Relaxed structures from a DFT study of B on O's site in La2O3 (P-3m1)

They can include metastable forms and reference structures, such as a clean host or a free molecule. Learned potentials proposed many of the starting structures, and made any amorphous part.

A periodic cell (BLa24O35, charge +3), relaxed in r2SCAN:
60
Lattice="7.8705 0 -6.1266 -3.9353 6.8161 -6.1266 3.9353 6.8161 6.1266" pbc="T T T"
O 5.363 8.57 -9.701
B 4.583 9.502 -9.011
O 5.914 5.811 -8.412
O 1.889 5.805 -8.199
La 2.081 8.089 -7.717
La 3.925 4.618 -7.607
La 5.96 7.864 -7.32
O 2.019 3.438 -6.155
O 3.929 6.941 -6.217
O 2.036 10.131 -6.184
O 5.905 3.561 -6.118
O 7.848 13.505 -6.113
O 7.827 6.479 -6.041
O -0.328 6.995 -5.951
O 5.971 10.28 -6.019
La 7.732 2.161 -5.424
La 3.97 2.307 -4.67
La -2.021 5.63 -4.681
La 1.983 5.689 -4.649
La -0.07 9.029 -4.551
La 7.844 9.171 -4.583
La 6.017 5.561 -4.471
La 3.919 9.055 -4.534
La 5.924 12.553 -4.527
O 6.078 1.263 -3.995
O 0.008 4.527 -4.049
O 3.966 4.601 -3.979
O 5.913 7.883 -3.974
O 3.921 11.363 -3.976
O 1.94 7.953 -3.931
O 7.826 11.389 -3.851
O 7.976 3.788 -3.576
O 4.004 2.262 -2.262
O 9.756 5.616 -2.255
O 1.98 5.672 -2.233
O 7.856 9.123 -2.179
O 1.946 12.476 -2.195
O -0.037 2.226 -2.08
O 5.997 5.659 -2.099
O -0.016 8.962 -2.07
O 3.925 9.08 -2.085
La -0.024 4.612 -1.659
La 9.732 7.845 -1.696
La 2.073 1.121 -1.639
La 3.936 4.531 -1.519
La 1.986 7.891 -1.498
La 5.933 7.971 -1.496
La -0.048 11.306 -1.506
La 3.915 11.357 -1.512
La 7.891 4.635 -1.141
O 2.005 3.389 -0.055
O 7.979 6.87 -0.034
O 3.85 6.673 0.052
O 1.894 10.335 0.093
La 1.996 5.575 1.459
La 3.915 9.072 1.488
La 5.837 5.657 1.552
O 1.934 7.901 2.075
O 5.911 7.957 2.077
O 3.933 4.461 2.188

A periodic cell (BLa24O35, charge -2, atomic moments summing to 0.6 μB), relaxed in r2SCAN:
60
Lattice="7.8705 0 -6.1266 -3.9353 6.8161 -6.1266 3.9353 6.8161 6.1266" pbc="T T T"
O 1.961 5.582 -8.346
O 5.986 5.676 -8.262
B 3.883 9.05 -8.087
La 6.046 7.925 -7.654
La 3.98 4.564 -7.635
La 1.904 7.856 -7.637
O -0.016 6.658 -6.168
O 5.803 3.419 -6.132
O 3.903 6.495 -5.998
O 6.179 10.319 -6.032
La 3.937 9.086 -4.811
La 3.889 2.223 -4.605
La 1.981 5.649 -4.645
La 5.82 5.641 -4.633
La -1.908 5.682 -4.606
La 7.895 9.104 -4.642
La 0.025 9.19 -4.642
La 5.986 12.431 -4.626
La 7.848 2.255 -4.527
O 5.827 1.063 -4.06
O 1.984 7.96 -4.09
O 5.89 7.961 -4.08
O 3.94 11.342 -4.088
O 7.87 4.612 -4.013
O -1.881 7.956 -4.022
O 0.02 4.513 -3.889
O 3.899 4.458 -3.916
O 7.968 11.361 -3.92
O 3.931 9.089 -2.289
O 1.98 5.703 -2.201
O 5.833 5.736 -2.225
O 0.086 9.133 -2.226
O 7.85 9.09 -2.193
O 1.984 12.478 -2.196
O 3.877 2.21 -2.138
O -0.006 2.271 -2.083
O 9.819 5.749 -2.121
La 2.013 7.958 -1.563
La 5.872 7.993 -1.556
La 3.923 11.32 -1.562
La 1.937 1.09 -1.461
La 0.065 4.539 -1.46
La 3.932 4.495 -1.513
La 7.804 4.684 -1.527
La 9.809 8.006 -1.458
La -0.02 11.391 -1.495
O 2.031 3.506 -0.023
O 0.144 6.876 -0.032
O 3.911 6.913 -0.001
O 7.707 6.908 -0.046
O 2.055 10.192 -0.003
O 5.823 10.162 -0.002
O 0.056 13.536 0.006
O 5.657 3.609 0.119
La 1.947 5.74 1.519
La 5.875 5.688 1.486
La 3.933 9.09 1.52
O 3.876 4.619 2.219
O 1.982 7.987 2.246
O 5.854 7.95 2.243

A periodic cell (BLa24O35, atomic moments summing to 0.5 μB), relaxed in r2SCAN:
60
Lattice="7.8705 0 -6.1266 -3.9353 6.8161 -6.1266 3.9353 6.8161 6.1266" pbc="T T T"
O 5.936 5.719 -8.366
O 1.997 5.678 -8.345
La 5.769 8.019 -7.786
La 2.014 7.981 -7.73
La 3.999 4.595 -7.634
O 3.898 6.906 -6.253
O 5.903 3.502 -6.18
O 0.111 6.771 -6.244
O 7.841 13.487 -6.114
O 6.017 10.265 -5.978
O 7.918 6.417 -5.872
La 7.912 2.065 -4.981
La -1.931 5.604 -4.676
La 1.978 5.702 -4.658
La 3.974 9.067 -4.67
La 3.944 2.29 -4.626
La 0.029 9.091 -4.628
La 7.856 9.077 -4.641
La 5.991 12.47 -4.586
La 5.994 5.586 -4.509
O -1.894 7.86 -4.196
O 3.906 11.405 -4.089
O 5.903 1.136 -4.047
O 0.043 4.509 -4.001
O 3.951 4.588 -3.98
O 5.902 7.906 -3.981
O 1.998 7.975 -3.984
O 7.931 11.334 -3.937
O 7.633 3.978 -3.425
B 8.007 2.825 -2.615
O 3.944 2.291 -2.186
O 1.964 5.72 -2.22
O 3.934 9.115 -2.213
O 7.865 9.133 -2.226
O 0.033 2.239 -2.125
O 9.736 5.71 -2.097
O 5.883 5.766 -2.069
O -0.005 8.991 -2.111
O 1.943 12.47 -2.131
La 2.041 1.109 -1.547
La 0.008 4.573 -1.541
La 3.91 4.572 -1.493
La 2.012 7.96 -1.535
La 5.927 8.05 -1.516
La 9.794 7.986 -1.544
La -0.089 11.311 -1.468
La 3.966 11.386 -1.549
La 7.791 4.813 -1.082
O 7.845 7.051 -0.054
O 1.972 3.511 0.02
O 1.991 10.151 0.008
O 5.91 10.221 -0.042
O 5.743 3.519 0.073
O 3.821 6.756 0.11
La 3.915 9.056 1.523
La 1.924 5.609 1.59
La 5.776 5.669 1.584
O 1.957 7.924 2.192
O 5.909 7.947 2.188
O 3.888 4.509 2.285

A periodic cell (BLa24O35, atomic moments summing to 1.7 μB), relaxed in r2SCAN:
60
Lattice="7.8705 0 -6.1266 -3.9353 6.8161 -6.1266 3.9353 6.8161 6.1266" pbc="T T T"
O 1.932 5.611 -8.311
O 5.963 5.644 -8.291
B 3.933 9.087 -8.033
La 3.954 4.564 -7.624
La 1.755 7.814 -7.597
La 6.123 7.838 -7.599
O -0.039 6.77 -6.201
O 5.923 3.372 -6.116
O 3.942 6.569 -6.046
O 6.099 10.349 -6.047
La 3.936 9.087 -4.738
La 3.922 2.234 -4.618
La 7.871 2.272 -4.641
La 2.014 5.639 -4.631
La -1.933 5.687 -4.617
La 5.864 5.655 -4.619
La -0.001 9.134 -4.621
La 7.886 9.147 -4.633
La 5.939 12.473 -4.618
O 1.984 7.944 -4.052
O 5.904 7.971 -4.05
O 3.916 11.347 -4.05
O 0.025 4.54 -3.966
O 5.889 1.117 -3.92
O 3.949 4.475 -3.924
O 7.865 4.563 -3.921
O -1.948 7.95 -3.919
O 7.92 11.405 -3.929
O 3.936 9.086 -2.263
O 3.872 2.236 -2.161
O -0.001 2.276 -2.197
O 1.997 5.677 -2.199
O 5.865 5.744 -2.184
O 9.841 5.754 -2.162
O 0.074 9.09 -2.185
O 7.859 9.113 -2.2
O 1.949 12.473 -2.198
La 1.911 1.103 -1.513
La 0.055 4.518 -1.514
La 3.949 4.517 -1.497
La 7.861 4.792 -1.474
La 2.027 7.928 -1.546
La 5.891 8.012 -1.543
La 9.838 8.018 -1.513
La 3.886 11.318 -1.547
La -0.028 11.364 -1.494
O 0.052 6.804 -0.072
O 7.859 6.867 -0.071
O 0.023 0.042 0.011
O 1.924 3.411 0.004
O 3.898 6.851 -0.008
O 2.014 10.238 -0.014
O 5.894 10.172 -0.013
O 5.691 3.522 0.087
La 1.943 5.709 1.508
La 5.844 5.661 1.495
La 3.936 9.087 1.482
O 3.868 4.564 2.205
O 5.888 7.933 2.165
O 1.958 7.975 2.164

A periodic cell (BLa24O35, charge +2, atomic moments summing to 0.5 μB), relaxed in r2SCAN:
60
Lattice="7.8705 0 -6.1266 -3.9353 6.8161 -6.1266 3.9353 6.8161 6.1266" pbc="T T T"
O 5.428 8.557 -9.78
B 4.761 9.602 -9.031
O 5.903 5.821 -8.398
O 1.881 5.778 -8.217
La 2.059 8.074 -7.721
La 3.926 4.628 -7.603
La 5.919 7.944 -7.376
O 3.902 6.896 -6.201
O 1.973 10.12 -6.157
O 1.99 3.437 -6.128
O 5.879 3.549 -6.141
O 7.855 13.507 -6.094
O 7.865 6.463 -6.01
O -0.313 6.98 -5.961
O 5.976 10.278 -5.951
La 7.721 2.155 -5.354
La 3.942 2.296 -4.672
La -2.028 5.648 -4.669
La 1.986 5.679 -4.647
La -0.055 9.032 -4.559
La 7.837 9.167 -4.584
La 6.018 5.561 -4.494
La 3.912 9.045 -4.546
La 5.91 12.531 -4.54
O 6.033 1.242 -3.999
O -0.003 4.537 -4.025
O 3.964 4.584 -3.976
O 5.905 7.872 -3.975
O 3.909 11.348 -3.976
O 1.948 7.938 -3.922
O 7.833 11.39 -3.849
O 8.02 3.846 -3.645
O 3.976 2.252 -2.267
O 1.985 5.663 -2.232
O 9.789 5.688 -2.232
O 7.829 9.126 -2.178
O 1.937 12.472 -2.198
O -0.041 2.239 -2.073
O 6.002 5.634 -2.121
O 0.029 8.959 -2.051
O 3.93 9.075 -2.095
La 9.723 7.882 -1.669
La 2.048 1.117 -1.626
La -0.027 4.622 -1.633
La 3.939 4.514 -1.514
La 1.996 7.876 -1.487
La 5.922 7.939 -1.504
La -0.081 11.295 -1.521
La 3.899 11.351 -1.517
La 7.93 4.575 -1.203
O 2.015 3.403 -0.076
O 3.873 6.69 0.025
O 7.956 6.873 -0.018
O 1.92 10.336 0.112
La 1.984 5.577 1.484
La 5.849 5.652 1.531
La 3.909 9.091 1.492
O 1.935 7.917 2.087
O 5.892 7.951 2.09
O 3.938 4.471 2.181

A periodic cell (BLa24O35, charge +5), relaxed in r2SCAN:
60
Lattice="7.8705 0 -6.1266 -3.9353 6.8161 -6.1266 3.9353 6.8161 6.1266" pbc="T T T"
O 5.533 8.639 -9.539
B 4.716 9.569 -8.912
O 5.913 5.696 -8.395
O 1.903 5.786 -8.337
La 3.891 4.563 -7.67
La 2.01 8.065 -7.653
O 4.302 9.337 -7.601
La 5.981 7.623 -7.197
O 5.877 3.481 -6.109
O 3.893 6.727 -6.097
O -3.721 6.806 -6.061
O -0.126 6.917 -6.033
O 7.867 6.279 -5.911
La 7.808 2.248 -5.332
O 4.132 11.322 -4.797
La -0.077 9.106 -4.71
La 8.001 9.088 -4.651
La 3.981 2.317 -4.641
La -1.934 5.624 -4.627
La 1.998 5.755 -4.557
La 3.768 9.032 -4.586
La 5.904 5.589 -4.511
La 6.006 12.72 -4.547
O 5.895 8.036 -4.332
O 7.801 11.353 -4.097
O 0.093 4.531 -3.987
O 6.156 1.334 -3.912
O 3.92 4.567 -3.919
O 1.786 8.044 -3.774
O 8.136 3.856 -3.468
O 7.869 9.134 -2.272
O 2.129 12.393 -2.282
O 4 2.247 -2.233
O 1.986 5.762 -2.16
O 5.935 5.782 -2.164
O 3.917 9.173 -2.206
O 0.029 2.221 -2.042
O 9.85 5.61 -1.919
La 2.103 1.062 -1.643
La 0.06 4.565 -1.61
La 9.753 7.95 -1.615
La 3.908 4.552 -1.505
La 5.933 8.093 -1.541
La 2.036 7.95 -1.397
La 0.157 11.42 -1.447
La 4.016 11.361 -1.31
La 7.772 4.895 -1.107
O -0.11 9.103 -1.118
O 7.891 7.11 -0.111
O 5.955 10.229 -0.116
O 5.623 3.327 0.048
O 2.048 3.41 0.006
O 3.876 6.703 0.114
O 2.184 10.386 0.143
La 5.81 5.651 1.511
La 1.994 5.556 1.587
La 3.974 9.057 1.57
O 5.934 7.915 2.117
O 1.986 7.861 2.153
O 3.942 4.444 2.352

A periodic cell (BLa24O35, charge +4, atomic moments summing to 0.4 μB), relaxed in r2SCAN:
60
Lattice="7.8705 0 -6.1266 -3.9353 6.8161 -6.1266 3.9353 6.8161 6.1266" pbc="T T T"
O 5.502 8.655 -9.581
B 4.645 9.561 -8.97
O 5.943 5.769 -8.387
O 1.917 5.781 -8.272
O 4.195 9.287 -7.687
La 3.933 4.591 -7.633
La 1.99 8.054 -7.635
La 6.006 7.699 -7.21
O 5.892 3.491 -6.122
O 3.959 6.741 -6.064
O -3.78 6.778 -6.078
O -0.142 6.95 -6.031
O 7.843 6.321 -5.932
La 7.79 2.213 -5.363
La 3.995 2.304 -4.646
La -1.933 5.653 -4.642
La 2.028 5.72 -4.583
La 3.83 9.04 -4.567
La -0.052 9.089 -4.635
La 7.948 9.15 -4.649
La 5.961 5.578 -4.46
O 4 11.383 -4.491
La 5.998 12.666 -4.511
O 5.926 7.974 -4.119
O 0.079 4.547 -3.986
O 7.863 11.39 -3.966
O 6.151 1.313 -3.918
O 3.959 4.561 -3.915
O 1.869 7.998 -3.826
O 8.083 3.863 -3.51
O 4.001 2.238 -2.253
O 7.878 9.153 -2.264
O 2.005 5.717 -2.175
O 3.939 9.149 -2.179
O 2.063 12.434 -2.243
O 0.017 2.236 -2.064
O 5.998 5.724 -2.079
O 9.79 5.654 -2.08
La 9.752 7.949 -1.666
La 2.089 1.086 -1.637
La 0.049 4.588 -1.616
La 3.937 4.524 -1.486
La 5.959 8.066 -1.544
La 0.079 11.391 -1.458
La 2.062 7.912 -1.416
O -0.003 9.025 -1.424
La 3.983 11.359 -1.4
La 7.848 4.851 -1.037
O 7.964 7.075 -0.093
O 5.941 10.245 -0.087
O 2.06 3.371 -0.016
O 5.636 3.307 0.072
O 3.862 6.695 0.097
O 2.131 10.425 0.135
La 5.787 5.659 1.536
La 3.965 9.093 1.531
La 1.976 5.575 1.559
O 1.961 7.91 2.089
O 5.928 7.943 2.102
O 3.912 4.455 2.322

A periodic cell (BLa24O35, charge +2, atomic moments summing to 0.6 μB), relaxed in r2SCAN:
60
Lattice="7.8705 0 -6.1266 -3.9353 6.8161 -6.1266 3.9353 6.8161 6.1266" pbc="T T T"
O 1.927 5.822 -8.461
O 5.936 5.688 -8.267
O 3.894 9.066 -8.324
La 3.904 4.622 -7.689
La 5.939 7.952 -7.589
La 2.049 7.914 -7.385
B 7.71 0.457 -6.207
O 5.615 3.612 -6.158
O 1.968 3.463 -6.06
O 0.053 6.754 -6.13
O 3.893 6.778 -6.137
O 1.919 10.157 -6.123
O 5.862 10.214 -6.067
O 6.611 0.832 -5.261
La 3.885 2.349 -4.732
La 7.845 9.124 -4.666
La 5.85 12.319 -4.706
La 8.183 2.438 -4.579
La 5.812 5.646 -4.631
La 3.922 9.075 -4.586
La 1.898 5.583 -4.499
La -1.886 5.653 -4.547
La 0.072 9.148 -4.513
O 7.869 4.641 -4.01
O 5.89 7.928 -4.024
O 3.851 11.345 -4.006
O 7.898 11.394 -4.041
O 3.857 4.519 -3.892
O 1.979 7.881 -3.927
O -1.831 7.957 -3.837
O -0.009 4.318 -3.707
O 4.213 2.165 -2.377
O 7.706 9.174 -2.264
O 5.855 5.64 -2.176
O 9.751 5.665 -2.168
O 3.921 9.1 -2.159
O 1.999 12.543 -2.204
O 1.923 5.608 -2.067
O 0.042 9.137 -2.069
La 5.843 7.908 -1.592
La 3.932 11.397 -1.576
La 2.232 1.108 -1.502
La 3.942 4.458 -1.496
La 7.797 4.519 -1.534
La 1.954 7.9 -1.517
La 9.522 7.941 -1.532
La 0.021 11.421 -1.531
La -0.056 4.568 -1.357
O -0.022 1.645 -1.001
O 0.01 6.765 -0.09
O 3.931 6.848 0.022
O 7.71 6.891 -0.046
O 2.091 10.31 0.011
O 2.177 3.375 0.063
La 3.916 9.098 1.268
La 2.01 5.759 1.537
La 5.872 5.779 1.509
O 3.946 4.61 2.211
O 1.995 8.044 2.192
O 5.834 8.088 2.235

A periodic cell (BLa48O71, charge -3), relaxed in r2SCAN:
120
Lattice="-11.8058 -6.8161 0 0 -13.6322 0 -7.8705 0 12.2532" pbc="T T T"
O -5.903 -10.223 0.001
O -2.025 -10.152 0.008
O -7.777 -6.803 0.008
O -3.934 -6.816 0.009
O 0.001 -6.816 0
O -2.003 -3.492 0.01
O -5.902 -3.408 0.001
B 0 0 0.001
La -9.845 -14.783 1.514
La -5.886 -14.765 1.515
La -11.801 -11.363 1.527
La -3.94 -11.363 1.528
La -7.88 -11.347 1.514
La -1.972 -7.971 1.511
La -9.881 -7.916 1.55
La -5.917 -7.939 1.512
La -7.869 -4.538 1.527
La -3.915 -4.538 1.512
La -11.815 -18.233 1.551
La -1.913 -1.118 1.551
O -11.81 -15.855 2.204
O -7.863 -15.892 2.189
O -9.832 -12.508 2.188
O -5.917 -12.495 2.189
O -7.823 -9.109 2.205
O -3.952 -9.09 2.186
O -5.894 -5.664 2.185
O -1.957 -5.695 2.185
O -3.978 -2.301 2.206
O -2.051 -12.461 2.304
O -11.792 -9.178 2.305
O -9.762 -5.625 2.304
O -13.796 -14.783 3.967
O -9.837 -14.782 3.977
O -5.892 -14.759 3.979
O -11.798 -11.411 4
O -7.884 -11.353 3.978
O -3.984 -11.341 4.001
O -5.905 -7.923 3.969
O -3.909 -4.556 3.968
O -7.828 -4.51 4
O -11.818 -18.18 4.066
O -13.762 -7.96 4.067
O -9.835 -7.937 4.067
La -11.82 -15.903 4.621
La -7.861 -15.886 4.634
La -13.764 -12.517 4.626
La -9.828 -12.514 4.633
La -5.925 -12.494 4.633
La -7.862 -9.075 4.621
La -3.959 -9.084 4.626
La -5.888 -5.661 4.627
La -3.929 -2.283 4.622
La -13.805 -19.308 4.659
La -11.793 -9.117 4.659
La -9.816 -5.652 4.659
O -13.825 -17.026 6.143
O -11.843 -13.668 6.111
O -7.872 -13.632 6.054
O -13.76 -10.275 6.143
O -9.838 -10.224 6.127
O -5.916 -10.173 6.111
O -7.833 -6.779 6.143
O -3.935 -6.815 6.127
O -9.838 -3.407 6.128
O -5.851 -3.421 6.112
O -3.936 0 6.127
O -11.804 -6.816 6.2
La -15.747 -18.164 7.633
La -13.788 -14.787 7.628
La -9.858 -14.794 7.597
La -15.717 -11.364 7.628
La -11.813 -11.372 7.634
La -7.883 -11.33 7.595
La -13.752 -7.953 7.621
La -9.848 -7.934 7.622
La -5.911 -7.93 7.627
La -11.816 -4.561 7.621
La -7.856 -4.545 7.635
La -5.87 -1.14 7.596
O -9.84 -12.51 8.188
O -5.913 -12.488 8.188
O -7.858 -2.267 8.189
O -15.767 -15.892 8.286
O -11.847 -15.937 8.254
O -13.771 -12.525 8.286
O -15.692 -9.107 8.254
O -11.792 -9.094 8.277
O -7.878 -9.036 8.254
O -13.784 -5.689 8.276
O -9.838 -5.666 8.277
O -5.88 -5.664 8.286
O -7.883 -11.27 9.95
O -15.698 -18.147 10.049
O -9.913 -14.822 9.951
O -11.854 -11.338 10.05
O -17.625 -7.987 9.951
O -17.719 -14.753 10.068
O -13.781 -14.784 10.069
O -15.723 -11.359 10.069
O -13.759 -7.954 10.066
O -9.843 -7.939 10.066
O -11.813 -4.556 10.066
O -7.866 -4.593 10.051
La -17.762 -19.33 10.705
La -15.76 -15.91 10.742
La -11.807 -15.909 10.727
La -17.703 -12.477 10.742
La -13.759 -12.509 10.743
La -9.794 -12.53 10.706
La -15.737 -9.086 10.727
La -11.795 -9.101 10.74
La -7.874 -9.085 10.726
La -13.789 -5.682 10.739
La -9.831 -5.665 10.741
La -7.86 -2.214 10.704
O -17.672 -16.954 12.244
O -15.742 -13.632 12.244
O -11.898 -13.644 12.247
O -17.65 -10.296 12.246

A periodic cell (BLa48O71, charge -1, atomic moments summing to 1 μB), relaxed in r2SCAN:
120
Lattice="-11.8058 -6.8161 0 0 -13.6322 0 -7.8705 0 12.2532" pbc="T T T"
O -9.838 -17.005 0
O -7.868 -13.634 0.002
O -5.903 -10.224 0.001
O -1.999 -10.181 0.004
O -7.84 -6.82 0.008
O -3.938 -6.814 0
O 0.001 -6.815 0.001
O -5.903 -3.408 0.001
O -1.967 -3.442 -0.001
B 0.001 0.001 0.001
La -9.841 -14.765 1.513
La -5.899 -14.774 1.509
La -11.808 -11.353 1.523
La -7.865 -11.365 1.512
La -3.928 -11.361 1.522
La -5.903 -7.95 1.509
La -1.976 -7.948 1.505
La -7.886 -4.555 1.517
La -3.933 -4.543 1.503
La -11.826 -18.137 1.571
La -9.811 -7.978 1.571
La -1.963 -1.135 1.551
O -11.812 -15.852 2.199
O -7.871 -15.906 2.173
O -9.835 -12.496 2.181
O -5.901 -12.503 2.177
O -7.829 -9.116 2.201
O -3.941 -9.088 2.176
O -9.832 -5.669 2.227
O -5.905 -5.674 2.169
O -1.967 -5.679 2.173
O -3.947 -2.282 2.178
O -1.998 -12.475 2.263
O -11.793 -9.123 2.263
O -11.816 -18.155 4.025
O -13.789 -14.768 3.961
O -9.832 -14.768 3.971
O -5.9 -14.772 3.965
O -11.804 -11.384 3.984
O -7.869 -11.366 3.975
O -3.957 -11.349 3.983
O -13.778 -7.96 4.003
O -9.819 -7.952 4.027
O -5.901 -7.937 3.963
O -7.864 -4.537 3.971
O -3.929 -4.548 3.953
La -13.788 -19.311 4.646
La -11.814 -15.883 4.638
La -7.869 -15.903 4.622
La -13.774 -12.504 4.618
La -9.834 -12.498 4.628
La -5.904 -12.502 4.623
La -11.799 -9.098 4.644
La -7.852 -9.09 4.638
La -3.944 -9.083 4.622
La -9.842 -5.667 4.636
La -5.898 -5.672 4.615
La -3.934 -2.283 4.623
O -13.797 -17.024 6.142
O -11.827 -13.652 6.118
O -7.865 -13.635 6.106
O -13.771 -10.246 6.129
O -9.838 -10.223 6.128
O -5.905 -10.201 6.125
O -11.811 -6.811 6.148
O -7.85 -6.795 6.136
O -3.935 -6.815 6.127
O -9.838 -3.407 6.127
O -5.879 -3.423 6.112
O -3.935 0 6.127
La -15.742 -18.164 7.631
La -13.778 -14.776 7.639
La -9.835 -14.78 7.618
La -15.732 -11.364 7.633
La -11.824 -11.357 7.616
La -7.878 -11.349 7.61
La -13.772 -7.945 7.631
La -9.842 -7.948 7.627
La -5.901 -7.942 7.636
La -7.862 -4.564 7.615
La -11.807 -4.544 7.631
La -5.889 -1.136 7.608
O -9.857 -12.495 8.227
O -7.86 -2.292 8.229
O -15.747 -15.899 8.302
O -11.812 -15.91 8.283
O -13.775 -12.51 8.292
O -5.898 -12.486 8.251
O -15.719 -9.098 8.271
O -11.807 -9.081 8.28
O -7.871 -9.063 8.271
O -13.777 -5.675 8.29
O -9.844 -5.678 8.283
O -5.887 -5.679 8.292
O -9.844 -14.778 10.027
O -7.883 -11.324 9.991
O -17.678 -7.972 9.991
O -15.73 -18.166 10.076
O -17.709 -14.768 10.082
O -13.771 -14.774 10.086
O -15.735 -11.359 10.078
O -11.847 -11.332 10.053
O -9.841 -7.951 10.074
O -13.775 -7.944 10.077
O -7.863 -4.595 10.055
O -11.805 -4.541 10.081
La -17.715 -19.312 10.703
La -11.789 -15.894 10.738
La -17.7 -12.499 10.748
La -13.774 -12.498 10.745
La -9.864 -12.469 10.683
La -15.747 -9.086 10.732
La -11.811 -9.083 10.742
La -7.868 -9.094 10.731
La -13.777 -5.673 10.745
La -9.835 -5.681 10.741
La -7.85 -2.309 10.684
La -15.743 -15.905 10.751
O -11.835 -13.627 12.247
O -17.677 -10.266 12.25

A periodic cell (BLa48O71, charge +1, atomic moments summing to 1.1 μB), relaxed in r2SCAN:
120
Lattice="-11.8058 -6.8161 0 0 -13.6322 0 -7.8705 0 12.2532" pbc="T T T"
O -9.796 -10.236 0.004
O -1.968 -10.209 0.018
O -5.989 -3.45 0.03
B -11.615 -6.706 0.088
O -10.516 -6.076 0.768
La -7.847 -4.53 1.325
La -12.006 -17.973 1.468
La -9.817 -14.774 1.461
La -5.906 -14.788 1.475
La -11.817 -11.403 1.486
La -7.835 -11.431 1.483
La -3.968 -11.361 1.493
La -9.753 -8.234 1.464
La -5.894 -7.939 1.457
La -2.013 -7.904 1.476
La -3.957 -4.541 1.466
La -1.996 -1.155 1.534
O -7.853 -15.943 2.119
O -9.827 -12.501 2.141
O -3.936 -9.088 2.145
O -1.991 -5.662 2.145
O -5.931 -5.647 2.11
O -3.955 -2.288 2.147
O -11.834 -15.785 2.163
O -5.888 -12.531 2.166
O -2.019 -12.481 2.191
O -11.807 -9.153 2.177
O -7.775 -9.179 2.167
O -8.094 -4.669 3.696
O -11.709 -18.199 3.835
O -9.804 -7.857 3.829
O -13.789 -14.761 3.943
O -9.817 -14.788 3.927
O -5.921 -14.801 3.935
O -11.799 -11.386 3.949
O -13.771 -7.965 3.95
O -5.905 -7.92 3.922
O -3.969 -4.552 3.921
O -7.861 -11.383 3.953
O -3.941 -11.35 3.966
La -7.891 -15.978 4.534
La -5.979 -5.658 4.524
La -13.76 -19.307 4.579
La -11.804 -15.888 4.59
La -13.796 -12.488 4.587
La -9.827 -12.516 4.58
La -5.895 -12.525 4.602
La -11.778 -9.097 4.571
La -7.849 -9.094 4.589
La -3.951 -9.07 4.58
La -3.945 -2.286 4.586
La -9.871 -5.698 4.83
O -6.015 -3.485 5.999
O -13.704 -17.062 6.081
O -11.793 -13.681 6.084
O -7.872 -13.664 6.096
O -3.917 -13.641 6.063
O -13.758 -10.243 6.07
O -9.822 -10.158 6.052
O -5.921 -10.17 6.072
O -11.784 -6.811 6.074
O -7.889 -6.751 6.081
O -3.953 -6.794 6.1
O -9.811 -3.455 6.086
La -15.706 -18.165 7.552
La -13.738 -14.768 7.585
La -9.805 -14.75 7.573
La -15.732 -11.399 7.574
La -11.815 -11.352 7.56
La -7.853 -11.329 7.562
La -13.776 -7.969 7.555
La -9.836 -7.975 7.638
La -5.871 -7.932 7.566
La -11.814 -4.519 7.648
La -7.848 -4.55 7.627
La -5.91 -1.131 7.557
O -15.716 -15.898 8.216
O -13.759 -12.506 8.236
O -9.832 -12.47 8.199
O -5.875 -12.48 8.163
O -15.747 -9.114 8.182
O -11.804 -9.093 8.237
O -7.848 -9.056 8.239
O -13.764 -5.697 8.234
O -7.858 -2.277 8.246
O -11.768 -15.89 8.27
O -9.846 -5.684 8.254
O -5.888 -5.674 8.267
O -15.693 -18.151 10.013
O -13.748 -14.774 10.041
O -17.679 -14.746 10.01
O -9.811 -14.741 10.031
O -15.723 -11.367 10.029
O -11.806 -11.347 10.007
O -7.844 -11.317 9.991
O -17.662 -7.952 9.99
O -13.763 -7.976 9.991
O -9.836 -7.965 10.061
O -7.852 -4.558 10.056
O -11.814 -4.526 10.073
La -17.651 -19.283 10.605
La -9.846 -12.464 10.637
La -15.707 -9.1 10.647
La -15.725 -15.878 10.671
La -11.759 -15.871 10.71
La -17.688 -12.496 10.706
La -13.753 -12.495 10.694
La -11.814 -9.097 10.695
La -7.825 -9.053 10.677
La -13.76 -5.715 10.684
La -9.831 -5.675 10.709
La -7.86 -2.289 10.658
O -17.669 -16.89 12.226
O -15.718 -13.63 12.225
O -11.815 -13.639 12.21
O -13.739 -10.255 12.19
O -15.587 -6.86 12.215
O -11.809 -6.824 12.219
O -7.873 -6.784 12.194
O -9.856 -3.419 12.203
